Relaxed structures: TiSnSe4

The amount of Sb in a sheet of TiSnSe4 was varied, by putting it in place of one Sn atom in cells of 36 and 24 atoms. In each cell the atoms and the in-plane lattice relaxed.

Sb substituting for Sn in a sheet of TiSnSe4, 16.7% Sb, relaxed in PBEsol (VASP):
36
Lattice="10.7708 6.538 0 -10.7708 6.538 0 0 0 16.1264" pbc="T T F"
Se -0.017 4.486 6.446
Se 3.607 4.486 6.446
Se 1.795 7.591 6.417
Se -3.598 4.51 6.486
Se 7.188 4.51 6.486
Se -7.185 4.569 6.543
Se -1.845 7.575 6.477
Se 5.435 7.575 6.477
Se 0.005 11.107 6.543
Se -5.432 7.509 6.59
Se 9.022 7.509 6.59
Se -8.976 7.486 6.651
Ti -0.001 6.561 7.89
Ti 3.592 6.561 7.89
Sn -1.815 3.269 8.063
Sb 1.795 3.269 8.063
Ti -3.59 6.538 8.063
Ti 7.18 6.538 8.063
Sn -5.365 9.807 8.063
Sn -1.79 9.807 8.063
Sn 1.795 9.807 8.063
Sn 5.38 9.807 8.063
Ti -7.179 6.515 8.236
Ti -0.001 13.053 8.236
Se -1.749 5.567 9.536
Se 1.795 5.59 9.476
Se 5.339 5.567 9.536
Se -5.336 5.501 9.649
Se 8.926 5.501 9.649
Se 0.005 8.507 9.583
Se 3.585 8.507 9.583
Se -3.582 8.566 9.641
Se 7.173 8.566 9.641
Se -0.017 2.052 9.68
Se -8.976 5.485 9.71
Se -7.164 8.59 9.68

Sb substituting for Sn in a sheet of TiSnSe4, 25% Sb, relaxed in PBEsol (VASP):
24
Lattice="7.1735 6.5482 0 -7.1735 6.5482 0 0 0 16.1264" pbc="T T F"
Se -3.588 4.535 6.504
Se -0.01 4.531 6.475
Se 3.597 4.531 6.475
Se -1.826 7.555 6.531
Se 1.793 7.577 6.488
Se 5.413 7.555 6.531
Se 0.001 11.083 6.504
Se -5.38 7.531 6.585
Ti -0.004 6.568 7.995
Ti 3.591 6.568 7.995
Sn -1.802 3.274 8.063
Sb 1.793 3.274 8.063
Ti -3.582 6.528 8.131
Sn -1.785 9.822 8.063
Sn 1.793 9.822 8.063
Ti -0.004 13.077 8.131
Se 1.793 5.565 9.541
Se -5.38 5.52 9.638
Se -1.761 5.541 9.596
Se 5.347 5.541 9.596
Se 0.001 8.562 9.623
Se 3.585 8.562 9.623
Se -0.01 2.017 9.652
Se -3.576 8.565 9.652
